MgCu4Al (F-43m)

This crystal was built from MgCu4In (F-43m) by replacing In by Al.

The geometry is from r2SCAN (500 eV cutoff) under symmetry constraints. Values from the hybrid HSE06, PBEsol and the machine-learned potential PET-OMat-S follow a separate relaxation.

Computing times, on virtual CPUs of a shared AMD EPYC server
Method | k-points | One run
r2SCAN | 10×10×10 | 36 s on 1 CPU
PBEsol | 10×10×10 | 26 s on 1 CPU
r2SCAN+SOC | 10×10×10 | 66 s on 1 CPU
HSE06 | 8×8×8 | 36 s on 6 CPUs
PET-OMat-S | n/a | under 1 s on 1 CPU
One run is the wall time to compute the 6-atom cell from scratch, at fixed geometry with those k-points, plus any analysis of its bands, orbitals and charges, which differs between methods.

HSE06 tends to make a metal's bands too wide and its moments too large, so a GGA is often nearer to measurement. The density of states is a broadened average over interpolated bands, and can be 20% or more from the value at the Fermi level itself.

Cubic, F-43m (No. 216), with a = 6.842 Å
Mg 4a (0, 0, 0)
Cu 16e (0.125, 0.125, 0.625)
Al 4c (1/4, 1/4, 1/4)

Property | Method and value
Formation energy (eV/atom) | r2SCAN gives −0.133, HSE06 gives −0.126, PBEsol gives −0.137, PET-OMat-S gives −0.138
Volume per atom (Å³) | r2SCAN gives 13.34, HSE06 gives 13.84, PBEsol gives 13.25, PET-OMat-S gives 13.74
Bulk modulus (GPa) | HSE06 gives 104, PBEsol gives 124, PET-OMat-S gives 110
Density of states at E_F (states/eV per atom) | r2SCAN gives 0.45, HSE06 gives 0.40, PBEsol gives 0.46
Highest phonon at Γ (cm⁻¹) | r2SCAN gives 349, HSE06 gives 328, PBEsol gives 353, PET-OMat-S gives 342

It has no band gap in r2SCAN, and the states at the Fermi level are mainly Al p and Cu d. It has none in HSE06 either.

At 0 K, r2SCAN finds no imaginary vibration at the zone centre.